Relaxed structures: HfTaNb6

The amount of Mn in HfTaNb6 was varied, by putting it in place of one Ta atom in cells of 48 and 32 atoms. In each cell the atoms and the lattice relaxed.

HfTaNb6 (Amm2), relaxed in r2SCAN+rVV10:
{"group": "Amm2", "cell": {"a": 4.626, "b": 6.696, "c": 9.474}, "sites": [["Hf", "2a", 0, 0, 0.9984], ["Nb", "2a", 0, 0, 0.5088], ["Nb", "2b", 0.5, 0, 0.2493], ["Nb", "4d", 0, 0.2441, 0.255], ["Nb", "4e", 0.5, 0.2337, 0.5057], ["Ta", "2b", 0.5, 0, 0.7642]]}

HfTaNb6 (Amm2), relaxed in HSE06:
{"group": "Amm2", "cell": {"a": 4.599, "b": 6.722, "c": 9.539}, "sites": [["Hf", "2a", 0, 0, 0.995], ["Nb", "2a", 0, 0, 0.5095], ["Nb", "2b", 0.5, 0, 0.2494], ["Nb", "4d", 0, 0.2408, 0.2548], ["Nb", "4e", 0.5, 0.2286, 0.506], ["Ta", "2b", 0.5, 0, 0.7668]]}

HfTaNb6 (Amm2), relaxed in HISS:
{"group": "Amm2", "cell": {"a": 4.619, "b": 6.702, "c": 9.554}, "sites": [["Hf", "2a", 0, 0, 0.9938], ["Nb", "2a", 0, 0, 0.51], ["Nb", "2b", 0.5, 0, 0.2491], ["Nb", "4d", 0, 0.2394, 0.2551], ["Nb", "4e", 0.5, 0.2274, 0.5057], ["Ta", "2b", 0.5, 0, 0.7678]]}

Mn substituting for Ta in HfTaNb6 (Amm2), 16.7% Mn, relaxed in r2SCAN:
{"group": "Imm2", "cell": {"a": 9.231, "b": 20.105, "c": 9.48}, "sites": [["Hf", "4c", 0.2447, 0, 0.2456], ["Hf", "8e", 0.2489, 0.3331, 0.2493], ["Mn", "2b", 0, 0.5, 0.9927], ["Nb", "2a", 0, 0, 0.9982], ["Nb", "2b", 0, 0.5, 0.5019], ["Nb", "4c", 0.2473, 0, 0.7422], ["Nb", "4d", 0, 0.0789, 0.739], ["Nb", "4d", 0, 0.0897, 0.2487], ["Nb", "4d", 0, 0.1663, 0.5024], ["Nb", "4d", 0, 0.2436, 0.2457], ["Nb", "4d", 0, 0.2559, 0.7431], ["Nb", "4d", 0, 0.3316, 0.0003], ["Nb", "4d", 0, 0.4159, 0.7547], ["Nb", "4d", 0, 0.4238, 0.2347], ["Nb", "8e", 0.2374, 0.4191, 0.9957], ["Nb", "8e", 0.248, 0.4182, 0.4936], ["Nb", "8e", 0.2488, 0.3344, 0.7426], ["Nb", "8e", 0.2499, 0.251, 0.9955], ["Ta", "2a", 0, 0, 0.488], ["Ta", "4d", 0, 0.1655, 0.9863], ["Ta", "4d", 0, 0.3344, 0.4868]]}

Mn substituting for Ta in HfTaNb6 (Amm2), 16.7% Mn, relaxed in PBEsol:
{"group": "Imm2", "cell": {"a": 9.19, "b": 19.899, "c": 9.344}, "sites": [["Hf", "4c", 0.2475, 0, 0.2458], ["Hf", "8e", 0.2496, 0.3332, 0.2484], ["Mn", "2b", 0, 0.5, 0.9931], ["Nb", "2a", 0, 0, 0.9984], ["Nb", "2b", 0, 0.5, 0.5004], ["Nb", "4c", 0.2485, 0, 0.7425], ["Nb", "4d", 0, 0.0791, 0.7407], ["Nb", "4d", 0, 0.0882, 0.2478], ["Nb", "4d", 0, 0.166, 0.5007], ["Nb", "4d", 0, 0.2448, 0.2454], ["Nb", "4d", 0, 0.2554, 0.7434], ["Nb", "4d", 0, 0.3325, 0.9993], ["Nb", "4d", 0, 0.4158, 0.7535], ["Nb", "4d", 0, 0.4231, 0.2356], ["Nb", "8e", 0.2391, 0.4188, 0.9955], ["Nb", "8e", 0.2477, 0.4179, 0.4941], ["Nb", "8e", 0.2494, 0.3342, 0.7426], ["Nb", "8e", 0.25, 0.2487, 0.4951], ["Ta", "2a", 0, 0, 0.4892], ["Ta", "4d", 0, 0.1657, 0.9882], ["Ta", "4d", 0, 0.3341, 0.4883]]}

Mn substituting for Ta in HfTaNb6 (Amm2), 16.7% Mn, relaxed in r2SCAN+rVV10:
{"group": "Imm2", "cell": {"a": 9.224, "b": 20.036, "c": 9.436}, "sites": [["Hf", "4c", 0.245, 0.5, 0.7545], ["Hf", "8e", 0.2492, 0.1668, 0.7509], ["Mn", "2a", 0, 0, 0.0076], ["Nb", "2a", 0, 0, 0.4984], ["Nb", "2b", 0, 0.5, 0.0015], ["Nb", "4c", 0.2474, 0.5, 0.2578], ["Nb", "4d", 0, 0.0764, 0.7654], ["Nb", "4d", 0, 0.0838, 0.2451], ["Nb", "4d", 0, 0.1684, 0.9996], ["Nb", "4d", 0, 0.2443, 0.2567], ["Nb", "4d", 0, 0.2561, 0.7544], ["Nb", "4d", 0, 0.3337, 0.4979], ["Nb", "4d", 0, 0.4107, 0.7514], ["Nb", "4d", 0, 0.421, 0.2608], ["Nb", "8e", 0.2378, 0.081, 0.0044], ["Nb", "8e", 0.2478, 0.0818, 0.5063], ["Nb", "8e", 0.249, 0.1656, 0.2575], ["Nb", "8e", 0.25, 0.249, 0.0045], ["Ta", "2b", 0, 0.5, 0.5119], ["Ta", "4d", 0, 0.1655, 0.5129], ["Ta", "4d", 0, 0.3345, 0.0134]]}

Mn substituting for Ta in HfTaNb6 (Amm2), 16.7% Mn, relaxed in HSE06:
{"group": "Imm2", "cell": {"a": 9.158, "b": 20.145, "c": 9.505}, "sites": [["Hf", "4c", 0.237, 0, 0.2454], ["Hf", "8e", 0.247, 0.3327, 0.2506], ["Mn", "2b", 0, 0.5, 0.9924], ["Nb", "2a", 0, 0, 0.9934], ["Nb", "2b", 0, 0.5, 0.5009], ["Nb", "4c", 0.244, 0, 0.7398], ["Nb", "4d", 0, 0.0794, 0.734], ["Nb", "4d", 0, 0.0941, 0.2517], ["Nb", "4d", 0, 0.1673, 0.5053], ["Nb", "4d", 0, 0.2409, 0.2488], ["Nb", "4d", 0, 0.2573, 0.7437], ["Nb", "4d", 0, 0.3305, 0.0018], ["Nb", "4d", 0, 0.4173, 0.7563], ["Nb", "4d", 0, 0.4258, 0.2328], ["Nb", "8e", 0.2351, 0.4191, 0.9956], ["Nb", "8e", 0.2468, 0.3348, 0.7434], ["Nb", "8e", 0.2494, 0.2506, 0.9971], ["Nb", "8e", 0.25, 0.4192, 0.4917], ["Ta", "2a", 0, 0, 0.4867], ["Ta", "4d", 0, 0.1657, 0.9834], ["Ta", "4d", 0, 0.3359, 0.4867]]}

Mn substituting for Ta in HfTaNb6 (Amm2), 16.7% Mn, relaxed in HISS:
{"group": "Imm2", "cell": {"a": 9.199, "b": 20.091, "c": 9.531}, "sites": [["Hf", "4c", 0.2309, 0, 0.2458], ["Hf", "8e", 0.2454, 0.3326, 0.2501], ["Mn", "2b", 0, 0.5, 0.9914], ["Nb", "2a", 0, 0, 0.9942], ["Nb", "2b", 0, 0.5, 0.5012], ["Nb", "4c", 0.2426, 0, 0.7405], ["Nb", "4d", 0, 0.0795, 0.7353], ["Nb", "4d", 0, 0.0965, 0.2519], ["Nb", "4d", 0, 0.1668, 0.5068], ["Nb", "4d", 0, 0.2392, 0.248], ["Nb", "4d", 0, 0.2565, 0.7434], ["Nb", "4d", 0, 0.3295, 0.002], ["Nb", "4d", 0, 0.4187, 0.7562], ["Nb", "4d", 0, 0.4263, 0.2332], ["Nb", "8e", 0.2339, 0.4194, 0.9962], ["Nb", "8e", 0.2444, 0.335, 0.7431], ["Nb", "8e", 0.2479, 0.4192, 0.492], ["Nb", "8e", 0.2494, 0.2503, 0.9965], ["Ta", "2a", 0, 0, 0.488], ["Ta", "4d", 0, 0.1652, 0.9809], ["Ta", "4d", 0, 0.3355, 0.4863]]}

Mn substituting for Ta in HfTaNb6 (Amm2), 25% Mn, relaxed in r2SCAN:
{"group": "Cmm2", "cell": {"a": 9.277, "b": 13.371, "c": 9.411}, "sites": [["Hf", "4c", 0.25, 0.25, 0.5019], ["Hf", "4d", 0.2416, 0, 0.0046], ["Mn", "2b", 0, 0.5, 0.7586], ["Nb", "2a", 0, 0, 0.2492], ["Nb", "2b", 0, 0.5, 0.2481], ["Nb", "4c", 0.25, 0.25, 0.0066], ["Nb", "4d", 0.2451, 0, 0.5074], ["Nb", "4e", 0, 0.1193, 0.5103], ["Nb", "4e", 0, 0.1389, 0.0021], ["Nb", "4e", 0, 0.2492, 0.7493], ["Nb", "4e", 0, 0.3771, 0.9943], ["Nb", "4e", 0, 0.3865, 0.5165], ["Nb", "8f", 0.2404, 0.3778, 0.7548], ["Nb", "8f", 0.2487, 0.3759, 0.2549], ["Ta", "2a", 0, 0, 0.7624], ["Ta", "4e", 0, 0.2521, 0.2628]]}

Mn substituting for Ta in HfTaNb6 (Amm2), 25% Mn, relaxed in PBEsol:
{"group": "Cmm2", "cell": {"a": 9.218, "b": 13.219, "c": 9.305}, "sites": [["Hf", "4c", 0.25, 0.25, 0.5024], ["Hf", "4d", 0.245, 0, 0.0038], ["Mn", "2b", 0, 0.5, 0.758], ["Nb", "2a", 0, 0, 0.2504], ["Nb", "2b", 0, 0.5, 0.2494], ["Nb", "4c", 0.25, 0.25, 0.0065], ["Nb", "4d", 0.2469, 0, 0.5077], ["Nb", "4e", 0, 0.1199, 0.5095], ["Nb", "4e", 0, 0.1362, 0.0026], ["Nb", "4e", 0, 0.2498, 0.7507], ["Nb", "4e", 0, 0.3765, 0.995], ["Nb", "4e", 0, 0.3852, 0.5154], ["Nb", "8f", 0.2416, 0.3771, 0.7551], ["Nb", "8f", 0.2488, 0.376, 0.255], ["Ta", "2a", 0, 0, 0.7614], ["Ta", "4e", 0, 0.2516, 0.2611]]}

Mn substituting for Ta in HfTaNb6 (Amm2), 25% Mn, relaxed in r2SCAN+rVV10:
{"group": "Cmm2", "cell": {"a": 9.258, "b": 13.324, "c": 9.38}, "sites": [["Hf", "4c", 0.25, 0.25, 0.502], ["Hf", "4d", 0.2421, 0, 0.0046], ["Mn", "2b", 0, 0.5, 0.7584], ["Nb", "2a", 0, 0, 0.2492], ["Nb", "2b", 0, 0.5, 0.2483], ["Nb", "4c", 0.25, 0.25, 0.0067], ["Nb", "4d", 0.2453, 0, 0.5073], ["Nb", "4e", 0, 0.1196, 0.51], ["Nb", "4e", 0, 0.1382, 0.0021], ["Nb", "4e", 0, 0.2491, 0.7495], ["Nb", "4e", 0, 0.377, 0.9945], ["Nb", "4e", 0, 0.3862, 0.5163], ["Nb", "8f", 0.2405, 0.3778, 0.7549], ["Nb", "8f", 0.2486, 0.3759, 0.255], ["Ta", "2a", 0, 0, 0.7623], ["Ta", "4e", 0, 0.2519, 0.2625]]}

Mn substituting for Ta in HfTaNb6 (Amm2), 25% Mn, relaxed in HSE06:
{"group": "Cmm2", "cell": {"a": 9.225, "b": 13.344, "c": 9.455}, "sites": [["Hf", "4c", 0.25, 0.25, 0.501], ["Hf", "4d", 0.2334, 0, 0.0056], ["Mn", "2b", 0, 0.5, 0.759], ["Nb", "2a", 0, 0, 0.2506], ["Nb", "2b", 0, 0.5, 0.2494], ["Nb", "4c", 0.25, 0.25, 0.0058], ["Nb", "4d", 0.2404, 0, 0.5072], ["Nb", "4e", 0, 0.1197, 0.5117], ["Nb", "4e", 0, 0.1461, 0.9986], ["Nb", "4e", 0, 0.2498, 0.7476], ["Nb", "4e", 0, 0.3797, 0.9931], ["Nb", "4e", 0, 0.389, 0.5193], ["Nb", "8f", 0.2398, 0.3786, 0.7545], ["Nb", "8f", 0.2499, 0.3761, 0.2551], ["Ta", "2a", 0, 0, 0.7615], ["Ta", "4e", 0, 0.2551, 0.2651]]}

Mn substituting for Ta in HfTaNb6 (Amm2), 25% Mn, relaxed in HISS:
{"group": "Cmm2", "cell": {"a": 9.2, "b": 13.311, "c": 9.546}, "sites": [["Hf", "4c", 0.25, 0.25, 0.5018], ["Hf", "4d", 0.2278, 0, 0.0059], ["Mn", "2b", 0, 0.5, 0.7584], ["Nb", "2a", 0, 0, 0.2509], ["Nb", "2b", 0, 0.5, 0.2501], ["Nb", "4c", 0.25, 0.25, 0.0057], ["Nb", "4d", 0.2381, 0, 0.5064], ["Nb", "4e", 0, 0.1209, 0.5111], ["Nb", "4e", 0, 0.1486, 0.9981], ["Nb", "4e", 0, 0.2488, 0.7458], ["Nb", "4e", 0, 0.3803, 0.9934], ["Nb", "4e", 0, 0.3898, 0.5193], ["Nb", "8f", 0.2388, 0.3795, 0.7545], ["Nb", "8f", 0.2488, 0.1235, 0.2559], ["Ta", "2a", 0, 0, 0.7607], ["Ta", "4e", 0, 0.2568, 0.2664]]}
